Trigonal CoRh3Sb4S4 from first principles

CoRh3Sb4S4 was modelled from RhAsS (P213) by replacing 25% of the Rh by Co in an ordered pattern, then replacing As by Sb.

The geometry is from HSE06 (VASP, 450 eV cutoff) under symmetry constraints. Values from r2SCAN (VASP) and the machine-learned potential PET-OMat-S follow a separate relaxation.

Computing times, on virtual CPUs of a shared Intel Xeon server
Method | k-points | One run
HSE06 (VASP) | 3×3×3 | 8.4 min on 16 CPUs
r2SCAN (VASP) | 5×5×5 | 5.3 min on 2 CPUs
rSCAN (VASP) | 5×5×5 | 7.7 min on 2 CPUs
TASK (VASP) | 5×5×5 | 5.6 min on 2 CPUs
LC-ωPBE (VASP) | 3×3×3 | 6.4 min on 12 CPUs
G0W0@r2SCAN (VASP) | 3×3×3 | 39 min on 16 CPUs
evGW@r2SCAN (VASP) | 2×2×2 | 9.7 min on 16 CPUs
PET-OMat-S | n/a | under 1 s on 1 CPU
One run is the wall time to compute the 12-atom cell from scratch, at fixed geometry with those k-points, plus any analysis of its bands, orbitals and charges, which differs between methods. Semilocal runs correct the energies, forces and stresses of HSE06 (VASP) for a coarse k-mesh, and a single run's time leaves them out.

The properties listed below are for a state with no moment on Co. Spin-orbit coupling is left out of the properties listed below, though the crystal holds Sb. The formation energy's elemental references include the S8 molecule. The HSE06 k-mesh is coarse, which can put its gap about 0.05 eV off.

data_CoRh3Sb4S4
_symmetry_space_group_name_H-M 'R3'
_symmetry_Int_Tables_number 146
_cell_length_a 8.44
_cell_length_b 8.44
_cell_length_c 10.35
_cell_angle_alpha 90
_cell_angle_beta 90
_cell_angle_gamma 120
loop_
_atom_site_label
_atom_site_fract_x
_atom_site_fract_y
_atom_site_fract_z
S1 0 0 0.8675
S2 0.0957 0.4186 0.041
Sb1 0 0 0.6298
Sb2 0.2439 0.2484 0.1261
Co1 0 0 0.2647
Rh1 0.491 0.0083 0.2456

Band gap (eV): HSE06 gives 1.46, r2SCAN gives 0.92
Formation energy (eV/atom): HSE06 gives −0.684, r2SCAN gives −0.601, PET-OMat-S gives −0.512
Volume per atom (Å³): HSE06 gives 17.73, r2SCAN gives 18.10, PET-OMat-S gives 18.28
Bulk modulus (GPa): PET-OMat-S gives 120

In HSE06 the gap is indirect. evGW@r2SCAN tends to overestimate gaps. The self-consistent evGW@r2SCAN in the program VASP gives a band gap of 1.58 eV. LC-ωPBE typically makes a semiconductor's gap 4.5 eV too wide. The hybrid LC-ωPBE in the program VASP disagrees on the band gap, giving 5.75 eV.

At 0 K, PET-OMat-S finds no imaginary vibration at the zone centre.